Relaxed structures: Hf6ZrC7

In Hf6ZrC7, every Zr atom was replaced by Al, Ti or Ta. Each began in the structure of Hf6ZrC7, and the atoms and the lattice relaxed within its symmetry.

Hf6ZrC7 (R-3m), relaxed in r2SCAN (VASP):
{"group": "R-3m", "cell": {"a": 3.284, "c": 56.33}, "sites": [["C", "3a", 0, 0, 0], ["C", "6c", 0, 0, 0.1422], ["C", "6c", 0, 0, 0.2859], ["C", "6c", 0, 0, 0.4282], ["Hf", "6c", 0, 0, 0.0712], ["Hf", "6c", 0, 0, 0.2147], ["Hf", "6c", 0, 0, 0.3571], ["Zr", "3b", 0, 0, 0.5]]}

Hf6ZrC7 (R-3m), relaxed in PBEsol (SIESTA):
{"group": "R-3m", "cell": {"a": 3.269, "c": 56.031}, "sites": [["C", "3a", 0, 0, 0], ["C", "6c", 0, 0, 0.1423], ["C", "6c", 0, 0, 0.2859], ["C", "6c", 0, 0, 0.4283], ["Hf", "6c", 0, 0, 0.0712], ["Hf", "6c", 0, 0, 0.2146], ["Hf", "6c", 0, 0, 0.3571], ["Zr", "3b", 0, 0, 0.5]]}

Hf6AlC7 (R-3m), relaxed in r2SCAN (VASP):
{"group": "R-3m", "cell": {"a": 3.263, "c": 55.144}, "sites": [["Al", "3b", 0, 0, 0.5], ["C", "3a", 0, 0, 0], ["C", "6c", 0, 0, 0.1447], ["C", "6c", 0, 0, 0.2847], ["C", "6c", 0, 0, 0.4303], ["Hf", "6c", 0, 0, 0.073], ["Hf", "6c", 0, 0, 0.2111], ["Hf", "6c", 0, 0, 0.3576]]}

Hf6AlC7 (R-3m), relaxed in PBEsol (SIESTA):
{"group": "R-3m", "cell": {"a": 3.25, "c": 54.937}, "sites": [["Al", "3b", 0, 0, 0.5], ["C", "3a", 0, 0, 0], ["C", "6c", 0, 0, 0.1447], ["C", "6c", 0, 0, 0.2847], ["C", "6c", 0, 0, 0.4303], ["Hf", "6c", 0, 0, 0.0729], ["Hf", "6c", 0, 0, 0.2113], ["Hf", "6c", 0, 0, 0.3576]]}

Hf6TiC7 (R-3m), relaxed in PBEsol (SIESTA):
{"group": "R-3m", "cell": {"a": 3.238, "c": 55.354}, "sites": [["C", "3a", 0, 0, 0], ["C", "6c", 0, 0, 0.1448], ["C", "6c", 0, 0, 0.285], ["C", "6c", 0, 0, 0.4299], ["Hf", "6c", 0, 0, 0.0725], ["Hf", "6c", 0, 0, 0.2125], ["Hf", "6c", 0, 0, 0.3575], ["Ti", "3b", 0, 0, 0.5]]}

Hf6TaC7 (R-3m), relaxed in r2SCAN (VASP):
{"group": "R-3m", "cell": {"a": 3.257, "c": 55.903}, "sites": [["C", "3a", 0, 0, 0], ["C", "6c", 0, 0, 0.1442], ["C", "6c", 0, 0, 0.2853], ["C", "6c", 0, 0, 0.4295], ["Hf", "6c", 0, 0, 0.0717], ["Hf", "6c", 0, 0, 0.2138], ["Hf", "6c", 0, 0, 0.3572], ["Ta", "3b", 0, 0, 0.5]]}

Hf6TaC7 (R-3m), relaxed in PBEsol (SIESTA):
{"group": "R-3m", "cell": {"a": 3.243, "c": 55.643}, "sites": [["C", "3a", 0, 0, 0], ["C", "6c", 0, 0, 0.1443], ["C", "6c", 0, 0, 0.2853], ["C", "6c", 0, 0, 0.4295], ["Hf", "6c", 0, 0, 0.0718], ["Hf", "6c", 0, 0, 0.2137], ["Hf", "6c", 0, 0, 0.3573], ["Ta", "3b", 0, 0, 0.5]]}
